Relaxed structures: Ca4SeTe3

In Ca4SeTe3, one Se atom in 4 was replaced by S, As or I. All runs used one cell of 32 atoms, in which the atoms and the lattice relaxed.

S substituting for Se in Ca4SeTe3 (Cmmm), 1 in 4, relaxed in r2SCAN:
{"group": "Immm", "cell": {"a": 8.862, "b": 12.518, "c": 17.69}, "sites": [["Ca", "4g", 0, 0.2397, 0], ["Ca", "4h", 0, 0.2436, 0.5], ["Ca", "8l", 0, 0.2448, 0.2503], ["Ca", "8m", 0.235, 0, 0.1227], ["Ca", "8m", 0.2409, 0, 0.3747], ["S", "2a", 0, 0, 0], ["Se", "2c", 0, 0, 0.5], ["Se", "4i", 0, 0, 0.2495], ["Te", "2b", 0, 0.5, 0.5], ["Te", "2d", 0, 0.5, 0], ["Te", "4j", 0, 0.5, 0.2515], ["Te", "16o", 0.2495, 0.2497, 0.1248]]}

S substituting for Se in Ca4SeTe3 (Cmmm), 1 in 4, relaxed in PBEsol:
{"group": "Immm", "cell": {"a": 8.747, "b": 12.353, "c": 17.45}, "sites": [["Ca", "4g", 0, 0.2395, 0], ["Ca", "4h", 0, 0.2434, 0.5], ["Ca", "8l", 0, 0.2447, 0.2503], ["Ca", "8m", 0.2345, 0, 0.1225], ["Ca", "8m", 0.2406, 0, 0.3747], ["S", "2a", 0, 0, 0], ["Se", "2c", 0, 0, 0.5], ["Se", "4i", 0, 0, 0.2495], ["Te", "2b", 0, 0.5, 0.5], ["Te", "2d", 0, 0.5, 0], ["Te", "4j", 0, 0.5, 0.2518], ["Te", "16o", 0.2495, 0.2497, 0.1248]]}

S substituting for Se in Ca4SeTe3 (Cmmm), 1 in 4, relaxed in HSE06:
{"group": "Immm", "cell": {"a": 8.863, "b": 12.518, "c": 17.687}, "sites": [["Ca", "4g", 0, 0.2397, 0], ["Ca", "4h", 0, 0.2436, 0.5], ["Ca", "8l", 0, 0.2449, 0.2503], ["Ca", "8m", 0.235, 0, 0.1226], ["Ca", "8m", 0.2411, 0, 0.3747], ["S", "2a", 0, 0, 0], ["Se", "2c", 0, 0, 0.5], ["Se", "4i", 0, 0, 0.2495], ["Te", "2b", 0, 0.5, 0.5], ["Te", "2d", 0, 0.5, 0], ["Te", "4j", 0, 0.5, 0.2516], ["Te", "16o", 0.2494, 0.2497, 0.1248]]}

As substituting for Se in Ca4SeTe3 (Cmmm), 1 in 4, relaxed in r2SCAN:
{"group": "Immm", "cell": {"a": 8.823, "b": 12.559, "c": 17.832}, "sites": [["As", "2a", 0, 0, 0], ["Ca", "4g", 0, 0.2412, 0], ["Ca", "4h", 0, 0.2434, 0.5], ["Ca", "8l", 0, 0.2439, 0.2499], ["Ca", "8m", 0.2347, 0, 0.1261], ["Ca", "8m", 0.2394, 0, 0.3753], ["Se", "2c", 0, 0, 0.5], ["Se", "4i", 0, 0, 0.2518], ["Te", "2b", 0, 0.5, 0.5], ["Te", "2d", 0, 0.5, 0], ["Te", "4j", 0, 0.5, 0.2503], ["Te", "16o", 0.2492, 0.2496, 0.3747]]}

As substituting for Se in Ca4SeTe3 (Cmmm), 1 in 4, relaxed in PBEsol:
{"group": "Immm", "cell": {"a": 8.704, "b": 12.389, "c": 17.588}, "sites": [["As", "2a", 0, 0, 0], ["Ca", "4g", 0, 0.2411, 0], ["Ca", "4h", 0, 0.2433, 0.5], ["Ca", "8l", 0, 0.2437, 0.2498], ["Ca", "8m", 0.2344, 0, 0.1257], ["Ca", "8m", 0.2391, 0, 0.3753], ["Se", "2c", 0, 0, 0.5], ["Se", "4i", 0, 0, 0.2517], ["Te", "2b", 0, 0.5, 0.5], ["Te", "2d", 0, 0.5, 0], ["Te", "4j", 0, 0.5, 0.2506], ["Te", "16o", 0.2492, 0.2496, 0.3747]]}

As substituting for Se in Ca4SeTe3 (Cmmm), 1 in 4, relaxed in HSE06:
{"group": "Immm", "cell": {"a": 8.793, "b": 12.565, "c": 17.908}, "sites": [["As", "2a", 0, 0, 0], ["Ca", "4g", 0, 0.2421, 0], ["Ca", "4h", 0, 0.2435, 0.5], ["Ca", "8l", 0, 0.2442, 0.2499], ["Ca", "8m", 0.2356, 0, 0.1284], ["Ca", "8m", 0.2397, 0, 0.3758], ["Se", "2c", 0, 0, 0.5], ["Se", "4i", 0, 0, 0.2522], ["Te", "2b", 0, 0.5, 0.5], ["Te", "2d", 0, 0.5, 0], ["Te", "4j", 0, 0.5, 0.2495], ["Te", "16o", 0.2491, 0.2499, 0.3747]]}

I substituting for Se in Ca4SeTe3 (Cmmm), 1 in 4, relaxed in r2SCAN:
{"group": "Immm", "cell": {"a": 8.899, "b": 12.588, "c": 17.817}, "sites": [["Ca", "4g", 0, 0.2593, 0], ["Ca", "4h", 0, 0.2455, 0.5], ["Ca", "8l", 0, 0.2422, 0.2496], ["Ca", "8m", 0.234, 0, 0.3766], ["Ca", "8m", 0.2435, 0.5, 0.365], ["I", "2a", 0, 0, 0], ["Se", "2c", 0, 0, 0.5], ["Se", "4i", 0, 0, 0.2501], ["Te", "2b", 0, 0.5, 0.5], ["Te", "2d", 0, 0.5, 0], ["Te", "4j", 0, 0.5, 0.2428], ["Te", "16o", 0.2498, 0.2488, 0.1248]]}

I substituting for Se in Ca4SeTe3 (Cmmm), 1 in 4, relaxed in PBEsol:
{"group": "Immm", "cell": {"a": 8.779, "b": 12.415, "c": 17.575}, "sites": [["Ca", "4g", 0, 0.2585, 0], ["Ca", "4h", 0, 0.2452, 0.5], ["Ca", "8l", 0, 0.2422, 0.2497], ["Ca", "8m", 0.2338, 0, 0.3767], ["Ca", "8m", 0.244, 0.5, 0.3652], ["I", "2a", 0, 0, 0], ["Se", "2c", 0, 0, 0.5], ["Se", "4i", 0, 0, 0.25], ["Te", "2b", 0, 0.5, 0.5], ["Te", "2d", 0, 0.5, 0], ["Te", "4j", 0, 0.5, 0.2424], ["Te", "16o", 0.2496, 0.2488, 0.1247]]}

I substituting for Se in Ca4SeTe3 (Cmmm), 1 in 4, relaxed in HSE06:
{"group": "Immm", "cell": {"a": 8.898, "b": 12.59, "c": 17.81}, "sites": [["Ca", "4g", 0, 0.2594, 0], ["Ca", "4h", 0, 0.2456, 0.5], ["Ca", "8l", 0, 0.2423, 0.2496], ["Ca", "8m", 0.2341, 0, 0.3767], ["Ca", "8m", 0.2431, 0.5, 0.3648], ["I", "2a", 0, 0, 0], ["Se", "2c", 0, 0, 0.5], ["Se", "4i", 0, 0, 0.2499], ["Te", "2b", 0, 0.5, 0.5], ["Te", "2d", 0, 0.5, 0], ["Te", "4j", 0, 0.5, 0.2424], ["Te", "16o", 0.2497, 0.2487, 0.1247]]}
